Relaxed structures: HfTi3N4

In HfTi3N4, one Ti atom in 12 (site 1 of 2) was replaced by Zr or Bi. All runs used one cell of 32 atoms, in which the atoms and the lattice relaxed.

HfTi3N4 (Cmmm), relaxed in r2SCAN:
{"group": "Cmmm", "cell": {"a": 6.102, "b": 8.631, "c": 3.059}, "sites": [["Hf", "2d", 0, 0, 0.5], ["N", "4g", 0.243, 0.5, 0], ["N", "4j", 0, 0.2537, 0.5], ["Ti", "2c", 0, 0.5, 0.5], ["Ti", "4e", 0.25, 0.25, 0]]}

Zr substituting for Ti (site 1 of 2) in HfTi3N4 (Cmmm), 1 in 12, relaxed in r2SCAN:
{"group": "C2/m", "cell": {"a": 12.267, "b": 6.155, "c": 10.615, "beta": 125.17}, "sites": [["Hf", "8j", 0.2472, 0.2482, 0.7471], ["N", "4i", 0.1207, 0, 0.7499], ["N", "4i", 0.1213, 0.5, 0.749], ["N", "4i", 0.1222, 0.5, 0.25], ["N", "4i", 0.1257, 0, 0.257], ["N", "8j", 0.123, 0.2501, 0.4961], ["N", "8j", 0.1264, 0.2557, 0.9969], ["Ti", "2b", 0, 0.5, 0], ["Ti", "2c", 0, 0, 0.5], ["Ti", "2d", 0, 0.5, 0.5], ["Ti", "4i", 0.2457, 0.5, 0.9988], ["Ti", "4i", 0.2497, 0.5, 0.5], ["Ti", "8j", 0.001, 0.2537, 0.2532], ["Zr", "2a", 0, 0, 0]]}

Zr substituting for Ti (site 1 of 2) in HfTi3N4 (Cmmm), 1 in 12, relaxed in PBEsol:
{"group": "C2/m", "cell": {"a": 12.189, "b": 6.11, "c": 10.548, "beta": 125.19}, "sites": [["Hf", "8j", 0.2475, 0.2484, 0.7474], ["N", "4i", 0.12, 0, 0.7499], ["N", "4i", 0.1206, 0.5, 0.7489], ["N", "4i", 0.1214, 0.5, 0.2499], ["N", "4i", 0.1251, 0, 0.2574], ["N", "8j", 0.1227, 0.2501, 0.4955], ["N", "8j", 0.1262, 0.2563, 0.9962], ["Ti", "2b", 0, 0.5, 0], ["Ti", "2c", 0, 0, 0.5], ["Ti", "2d", 0, 0.5, 0.5], ["Ti", "4i", 0.2467, 0.5, 0.999], ["Ti", "4i", 0.2495, 0.5, 0.4996], ["Ti", "8j", 0.0009, 0.2531, 0.2528], ["Zr", "2a", 0, 0, 0]]}

Bi substituting for Ti (site 1 of 2) in HfTi3N4 (Cmmm), 1 in 12, relaxed in r2SCAN:
{"group": "C2/m", "cell": {"a": 12.366, "b": 6.223, "c": 10.705, "beta": 125.21}, "sites": [["Bi", "2a", 0, 0, 0], ["Hf", "8j", 0.2442, 0.2472, 0.7434], ["N", "4i", 0.1206, 0, 0.75], ["N", "4i", 0.1223, 0.5, 0.2486], ["N", "4i", 0.1225, 0.5, 0.7491], ["N", "4i", 0.132, 0, 0.2687], ["N", "8j", 0.1232, 0.2495, 0.4962], ["N", "8j", 0.131, 0.268, 0.9978], ["Ti", "2b", 0, 0.5, 0], ["Ti", "2c", 0, 0, 0.5], ["Ti", "2d", 0, 0.5, 0.5], ["Ti", "4i", 0.2439, 0.5, 0.4939], ["Ti", "4i", 0.2488, 0.5, 0.9998], ["Ti", "8j", 0.0016, 0.2599, 0.2583]]}

Bi substituting for Ti (site 1 of 2) in HfTi3N4 (Cmmm), 1 in 12, relaxed in PBEsol:
{"group": "C2/m", "cell": {"a": 12.284, "b": 6.181, "c": 10.636, "beta": 125.22}, "sites": [["Bi", "2a", 0, 0, 0], ["Hf", "8j", 0.2446, 0.2472, 0.744], ["N", "4i", 0.1198, 0, 0.7499], ["N", "4i", 0.1214, 0.5, 0.2484], ["N", "4i", 0.1216, 0.5, 0.7487], ["N", "4i", 0.1312, 0, 0.2694], ["N", "8j", 0.1229, 0.2496, 0.4957], ["N", "8j", 0.1307, 0.2687, 0.9967], ["Ti", "2b", 0, 0.5, 0], ["Ti", "2c", 0, 0, 0.5], ["Ti", "2d", 0, 0.5, 0.5], ["Ti", "4i", 0.2441, 0.5, 0.4936], ["Ti", "4i", 0.2495, 0.5, 0.9997], ["Ti", "8j", 0.0013, 0.2591, 0.2576]]}
